Crystal record: UNi2 (Cmcm)

This crystal was built from UPt2 (Cmcm) by replacing Pt by Ni.

We optimised the atoms and lattice with plane-wave PBEsol in our DFT code, keeping the symmetry. For comparison we relaxed it with the hybrid HSE06 (our DFT code).

Computing times, on virtual CPUs of a shared Intel Xeon server
Method | k-points | One run
PBEsol (our DFT code) | 11×11×7 | 1.7 min on 1 CPU
r2SCAN (VASP) | 11×11×7 | not given
HSE06 (our DFT code) | 9×9×6 | 3.6 min on 16 CPUs
One run is the wall time to compute the 6-atom cell from scratch, at fixed geometry with those k-points, plus any analysis of its bands, orbitals and charges, which differs between methods.

A machine-learned potential finds that this structure, once disturbed, distorts and gains at least 37 meV per atom. The properties listed below are for a state with no moment on Ni. Spin-orbit coupling is strong in a 5f shell, and a method leaves it out unless its name or settings say otherwise. Spin-orbit coupling splits 5f bands by about 1 eV, so the gaps, masses and densities of states of a method without it are rough. PBEsol: Without a Hubbard U, the 5f levels lie too near the Fermi level, and PBEsol's volumes for magnetic 5f compounds are typically 4 to 5% below the measured ones. HSE06: A partly filled 5f shell can settle in one of several states, which need not be the lowest, nor the same in every cell. HSE06 tends to make a metal's bands too wide and its moments too large, so a GGA is often nearer to measurement. The density of states is a broadened average over interpolated bands, and can be 20% or more from the value at the Fermi level itself.

The crystal is orthorhombic (Cmcm). Its primitive cell in JSON:
{"lattice_angstrom": [[1.8349, -4.666, 0.0], [1.8349, 4.666, 0.0], [0.0, 0.0, 5.1353]], "species": ["Ni", "Ni", "Ni", "Ni", "U", "U"], "fractional": [[0.0, 0.0, 0.0], [0.0, 0.0, 0.5], [0.382, 0.618, 0.75], [0.618, 0.382, 0.25], [0.6764, 0.3236, 0.75], [0.3236, 0.6764, 0.25]]}

Method | Formation energy (eV/atom) | Volume per atom (Å³) | Density of states at E_F (states/eV per atom)
PBEsol | −0.082 | 14.66 | 1.94
HSE06 | −0.060 | 14.86 | 0.62

It has no band gap in PBEsol, and the states at the Fermi level are mainly U f. It has none in HSE06 either.

A sample of this composition has been made, with a cell that fits P63/mmc (Perricone et al., 2008).

At 0 K, the machine-learned potential SevenNet-0 finds almost no stiffness against one strain.